Relaxed structures: CdZnSe2

The crystal structure of CdZnSe2 was changed from R3m to P3m1 or P-4m2. The composition was held, and the atoms and the lattice relaxed within each structure's symmetry.

CdZnSe2 (R3m), relaxed in optB88-vdW (SIESTA):
{"group": "R3m", "cell": {"a": 4.232, "c": 20.908}, "sites": [["Cd", "3a", 0, 0, 0.0016], ["Se", "3a", 0, 0, 0.1298], ["Se", "3a", 0, 0, 0.6191], ["Zn", "3a", 0, 0, 0.4995]]}

CdZnSe2 (P3m1), relaxed in PBE (VASP):
{"group": "P3m1", "cell": {"a": 4.207, "c": 6.955}, "sites": [["Cd", "1c", "2/3", "1/3", 0.4942], ["Se", "1a", 0, 0, 0.6437], ["Se", "1c", "2/3", "1/3", 0.1094], ["Zn", "1a", 0, 0, 0.0007]]}

CdZnSe2 (P3m1), relaxed in optB88-vdW (SIESTA):
{"group": "P3m1", "cell": {"a": 4.227, "c": 6.99}, "sites": [["Cd", "1c", "2/3", "1/3", 0.4944], ["Se", "1a", 0, 0, 0.6424], ["Se", "1c", "2/3", "1/3", 0.1106], ["Zn", "1a", 0, 0, 0.0006]]}

CdZnSe2 (P-4m2), relaxed in PBE (VASP):
{"group": "P-4m2", "cell": {"a": 4.2, "c": 6.022}, "sites": [["Cd", "1a", 0, 0, 0], ["Se", "2g", 0, 0.5, 0.7267], ["Zn", "1c", 0.5, 0.5, 0.5]]}

CdZnSe2 (P-4m2), relaxed in optB88-vdW (SIESTA):
{"group": "P-4m2", "cell": {"a": 4.221, "c": 6.043}, "sites": [["Cd", "1a", 0, 0, 0], ["Se", "2g", 0, 0.5, 0.7286], ["Zn", "1c", 0.5, 0.5, 0.5]]}
